Tetragonal CaPbAl4Se8 from first principles

CaPbAl4Se8 was modelled from BaPbAl4Te8 (P422; itself made from BaAl2Te4 by substitution) by replacing Ba by Ca, then replacing Te by Se.

Method
VASP relaxed the cell in PBE, with PBE PAW potentials (Al, Ca_sv, Se, Pb_d), a 450 eV cutoff, Gaussian smearing of 0.02 eV. That geometry also served for the hybrid HSE06@PBE (GPAW). A copy was also relaxed with the machine-learned potential PET-MAD-S 1.6.

Computing times, on virtual CPUs of a shared server
Method | k-points | One run
PBE (VASP) | 3×3×4 | not given
HSE06@PBE (GPAW) | 2×2×2 | 2 min on 2 CPUs
PET-MAD-S 1.6 | n/a | under 1 s on 1 CPU
One run is the wall time to compute the 14-atom cell from scratch, at fixed geometry with those k-points, plus any analysis of its bands, orbitals and charges, which differs between methods.

The HSE06@PBE k-mesh misses a band edge, which was reached by a step of 0.29 eV along the PBE bands. Spin-orbit coupling is left out of the properties listed below, though the crystal holds Pb. In PBE, the conduction edge lies off the points of symmetry and was only roughly located, which at times puts the electron mass 10% or more off.

Structure
Tetragonal, P422 (No. 89), with a = 7.690 Å, c = 6.243 Å
Al 2f (0, 1/2, 1/2), 2e (0, 1/2, 0)
Se 8p (0.167, 0.326, 0.247)
Ca 1a (0, 0, 0)
Pb 1c (1/2, 1/2, 0)

Ca has 8 Se at 3.21 Å; Al has 4 Se at 2.41 to 2.44 Å; Pb has 8 Se at 3.27 Å.

Properties
Band gap (eV): PBE gives 2.45, HSE06@PBE gives 3.29
Formation energy (eV/atom): PBE gives −1.001, PET-MAD-S 1.6 gives −1.172
Volume per atom (Å³): PBE gives 26.37, PET-MAD-S 1.6 gives 25.90
Bulk modulus (GPa): PET-MAD-S 1.6 gives 37
Harmonic-mean electron mass (m_e): PBE gives 0.381
Harmonic-mean hole mass (m_e): PBE gives 1.08

In PBE the gap is indirect; the valence edge is mainly Se p. mBJ in the program VASP has no result, as it failed a test of convergence.

Stability
At 0 K, PET-MAD-S 1.6 finds no imaginary vibration in a supercell of 28 atoms.